Relaxed structures: MgZn7SSe7

The amount of Cu in MgZn7SSe7 was varied, by putting it in place of one Zn atom (site 5 of 5) in cells of 32 and 16 atoms. In each cell the atoms and the lattice relaxed.

MgZn7SSe7 (Cm), relaxed in HSE06:
{"group": "Cm", "cell": {"a": 11.385, "b": 8.054, "c": 9.868, "beta": 125.17}, "sites": [["Mg", "2a", 0.2478, 0, 0.4978], ["S", "2a", 0.2483, 0.5, 0.7478], ["Se", "2a", 0.0031, 0.5, 0.2569], ["Se", "2a", 0.2528, 0, 0.7599], ["Se", "2a", 0.4904, 0.5, 0.2355], ["Se", "4b", 0.1225, 0.2495, 0.9974], ["Se", "4b", 0.3807, 0.2563, 0.5028], ["Zn", "2a", 0.0029, 0.5, 0.0066], ["Zn", "2a", 0.2532, 0.5, 0.5105], ["Zn", "2a", 0.4891, 0.5, 0.9846], ["Zn", "4b", 0.1308, 0.2574, 0.7526], ["Zn", "4b", 0.3722, 0.25, 0.2473]]}

Cu substituting for Zn (site 5 of 5) in MgZn7SSe7 (Cm), 7.14% Cu, spin-polarized, relaxed in r2SCAN:
32
Lattice="0.0217 -7.9977 -0.0144 -0.0278 3.9844 -8.016 11.2635 -0.0308 0.024" pbc="T T T"
Zn 5.602 -4.036 -7.958
Zn 0.002 0.017 -7.986
Se 9.826 -4.038 -6.13
Se 4.178 -0.018 -6.135
Zn 2.769 -2.016 -6.031
Zn 8.426 -2.033 -6.036
Se 9.849 -0.027 -5.951
Zn 2.778 1.987 -6.038
Zn 8.4 1.959 -6.015
Se 4.217 -4.01 -5.944
Se 7.084 -5.994 -3.975
Mg 0.011 -3.985 -4.046
Se 7.092 -2.087 -3.977
Se 1.492 -1.939 -3.961
Mg 5.565 -0.058 -3.996
Se 1.452 1.939 -3.981
Zn 5.602 -4.037 -3.904
Zn 11.251 -0.056 -3.913
Zn 8.515 -6.088 -1.981
Zn 2.892 -5.944 -1.989
S 4.216 -4.006 -2.02
Cu 2.888 -2.111 -1.977
Zn 8.5 -1.961 -1.969
S 9.852 -0.026 -2.012
Se 9.842 -4.019 -1.911
Se 4.137 -0.049 -1.87
Zn 5.589 -4.02 -0.14
Zn 11.236 -0.031 -0.114
Se 1.406 -5.988 -0.033
Se 7.037 -6.015 -0.021
Se 1.443 -1.963 -0.048
Se 7.024 -2.022 -0.009

Cu substituting for Zn (site 5 of 5) in MgZn7SSe7 (Cm), 7.14% Cu, spin-polarized, relaxed in PBEsol:
32
Lattice="0.0156 -7.9247 -0.0076 -0.0163 3.9548 -7.9734 11.2315 -0.022 0.012" pbc="T T T"
Zn 5.585 -3.982 -7.922
Zn 0.005 0.022 -7.92
Se 9.801 -3.986 -6.111
Se 4.168 -0.007 -6.123
Zn 2.762 -1.99 -5.994
Zn 8.4 -2.003 -6.006
Zn 2.76 1.978 -6.022
Zn 8.387 1.954 -5.991
Se 4.207 -3.967 -5.914
Se 9.826 -0.02 -5.914
Se 7.076 -5.918 -3.958
Mg 0.009 -3.939 -4.012
Se 7.078 -2.062 -3.96
Mg 5.546 -0.038 -3.979
Se 1.465 1.92 -3.958
Zn 5.582 -3.99 -3.884
Se 1.512 -1.909 -3.923
Zn 11.221 -0.045 -3.893
Zn 8.487 -6.028 -1.97
Zn 2.891 -5.882 -1.971
S 4.202 -3.947 -2.018
Cu 2.888 -2.104 -1.97
Zn 8.475 -1.933 -1.963
S 9.827 -0.018 -2.008
Se 9.809 -3.976 -1.89
Se 4.128 -0.05 -1.867
Zn 5.568 -3.974 -0.153
Se 1.435 -1.962 -0.067
Zn 11.207 -0.037 -0.125
Se 7.012 -5.951 -0.024
Se 1.4 -5.94 -0.031
Se 7.004 -1.995 -0.015

Cu substituting for Zn (site 5 of 5) in MgZn7SSe7 (Cm), 7.14% Cu, spin-polarized, relaxed in HSE06:
32
Lattice="0.0414 -8.0877 -0.0314 -0.0608 4.0122 -8.0753 11.2622 -0.0589 0.0565" pbc="T T T"
Zn 5.604 -4.129 -7.992
Se 9.815 -4.128 -6.163
Se 4.168 -0.047 -6.153
Zn 2.76 -2.061 -6.086
Zn 8.423 -2.089 -6.077
Se 4.217 -4.068 -5.974
Se 9.841 -0.051 -5.997
Zn 8.364 1.937 -6.036
Zn 2.798 1.988 -6.044
Mg 0.013 -4.041 -4.112
Se 7.064 -6.109 -3.989
Se 7.084 -2.136 -3.994
Se 1.474 -1.977 -4.01
Mg 5.546 -0.11 -4.005
Se 1.42 1.956 -4.017
Zn 5.602 -4.112 -3.917
Zn 11.239 -0.098 -3.936
Zn 8.528 -6.182 -1.994
Zn 2.866 -6.019 -2.022
S 4.209 -4.097 -2.015
Cu 2.882 -2.11 -1.976
Zn 8.5 -2.011 -1.971
S 9.847 -0.052 -2.009
Se 9.853 -4.085 -1.932
Se 4.097 -0.059 -1.84
Zn 5.6 -4.098 -0.127
Zn 11.223 -0.024 -0.093
Se 7.052 -6.111 -0.016
Se 1.416 -6.042 -0.038
Zn 0.051 -4.006 -0.015
Se 7.025 -2.073 0.006
Se 1.485 -1.942 -0.031

Cu substituting for Zn (site 5 of 5) in MgZn7SSe7 (Cm), 14.3% Cu, spin-polarized, relaxed in r2SCAN:
16
Lattice="5.63 -4.0092 -0.0047 5.6046 3.9733 0.0187 -0.0028 4.0146 8.0107" pbc="T T T"
Zn 5.611 0.005 0.047
Se 9.8 -0.021 1.885
Zn 2.763 1.991 2.004
Zn 8.393 1.979 1.972
Se 4.217 0.003 2.063
Se 7.078 1.93 4.036
Mg 5.58 3.98 4.02
Zn 5.608 -0.032 4.106
Se 1.479 2.053 4.074
S 4.208 0.026 5.978
Cu 2.889 1.904 6.032
Zn 8.5 2.057 6.04
Se 4.138 3.971 6.124
Zn 5.585 -0.002 7.857
Se 7.003 2.007 7.99
Se 7.026 6.012 7.957

Cu substituting for Zn (site 5 of 5) in MgZn7SSe7 (Cm), 14.3% Cu, spin-polarized, relaxed in PBEsol:
16
Lattice="5.5955 -3.9868 -0.0011 5.5692 3.9497 0.0163 -0.0024 3.9856 7.9584" pbc="T T T"
Zn 5.577 0.006 0.051
Se 9.735 -0.024 1.862
Zn 2.743 1.976 1.991
Zn 8.336 1.965 1.953
Se 4.188 0.001 2.055
Se 7.04 1.909 4.012
Mg 5.542 3.959 3.997
Zn 5.571 -0.037 4.086
Se 1.483 2.049 4.06
S 4.175 0.031 5.941
Cu 2.877 1.882 5.992
Zn 8.456 2.043 6.003
Se 4.1 3.936 6.097
Zn 5.554 -0.013 7.801
Se 6.958 1.987 7.939
Se 6.986 5.968 7.891
